Orthorhombic ZrTa from first principles

ZrTa was derived from TiTa (P3m1; itself made from Ti by substitution) by relaxing it anew from a structure of space group Cmmm, then replacing Ti by Zr.

Method
PBEsol: plane-wave DFT (our DFT code), gave the structure
r2SCAN+SOC: meta-GGA DFT (our DFT code), relaxed for itself
PET-OMAD-S: machine-learned potential, relaxed for itself
PBE: plane-wave DFT (VASP), relaxed for itself

Computing times, on virtual CPUs of a shared Intel Xeon (Granite Rapids) server
Method | k-points | One run
PBEsol (our DFT code) | 14×14×8 | 42 s on 1 CPU
PBE (VASP) | 14×14×8 | not given
r2SCAN+SOC (our DFT code) | 14×14×8 | 87 s on 4 CPUs
PET-OMAD-S | n/a | under 1 s on 1 CPU
One run is the wall time to compute the 2-atom cell from scratch, at fixed geometry with those k-points, plus any analysis of its bands, orbitals and charges, which differs between methods.

The density of states is a broadened average over interpolated bands, and can be 20% or more from the value at the Fermi level itself. The Fermi velocity is from interpolated bands, which at times puts it 10 to 20% too low.

Structure
The crystal is orthorhombic (Cmmm). Its primitive cell in extended XYZ format, in Å:
2
Lattice="1.6701 0 2.3848 1.6701 0 -2.3848 0 4.8804 0" pbc="T T T"
Zr 1.67 2.44 0
Ta 0 0 0

Properties
Property | PBEsol | r2SCAN+SOC | PET-OMAD-S | PBE
Formation energy (eV/atom) | 0.145 | 0.186 | 0.131 | 0.154
Volume per atom (Å³) | 19.44 | 20.08 | 19.32 | 20.22
Bulk modulus (GPa) | 142 | n/a | 125 | n/a
Density of states at E_F (states/eV per atom) | 1.65 | 1.53 | n/a | 1.68
Shear modulus (GPa) | 35 | n/a | 18 | n/a
Debye temperature from elasticity (K) | 217 | n/a | 156 | n/a
Highest phonon at Γ (cm⁻¹) | 125 | 126 | 132 | 124
Mean Fermi velocity (10⁵ m/s) | 4.4 | 4.2 | n/a | 4.2

It has no band gap in PBEsol, and the states at the Fermi level are mainly Ta d and Zr d. The force field EAM disagrees on the highest TO phonon at Γ, giving 195 cm⁻¹.

Stability
At 0 K, PBEsol finds no imaginary vibration at the zone centre, though r2SCAN+SOC finds a vibration that is very soft or unstable. In PBEsol it is unstable against its elements.